Relaxed structures: In3GaP4

In In3GaP4 at 3 GPa, every P atom was replaced by N or As. Each began in the structure of In3GaP4, and the atoms and the lattice relaxed at 3 GPa within its symmetry.

In3GaN4 (Pmmm), at 3 GPa, relaxed in PBEsol (VASP):
{"group": "Pmmm", "cell": {"a": 2.977, "b": 3.068, "c": 12.375}, "sites": [["Ga", "1a", 0, 0, 0], ["In", "1c", 0, 0, 0.5], ["In", "2r", 0, 0.5, 0.2363], ["N", "1f", 0.5, 0.5, 0], ["N", "1h", 0.5, 0.5, 0.5], ["N", "2s", 0.5, 0, 0.2507]]}

In3GaAs4 (Pmmm), at 3 GPa, relaxed in PBEsol (VASP):
{"group": "Pmmm", "cell": {"a": 3.82, "b": 4.055, "c": 10.805}, "sites": [["As", "1f", 0.5, 0.5, 0], ["As", "1h", 0.5, 0.5, 0.5], ["As", "2s", 0.5, 0, 0.1808], ["Ga", "1a", 0, 0, 0], ["In", "1c", 0, 0, 0.5], ["In", "2r", 0, 0.5, 0.2738]]}
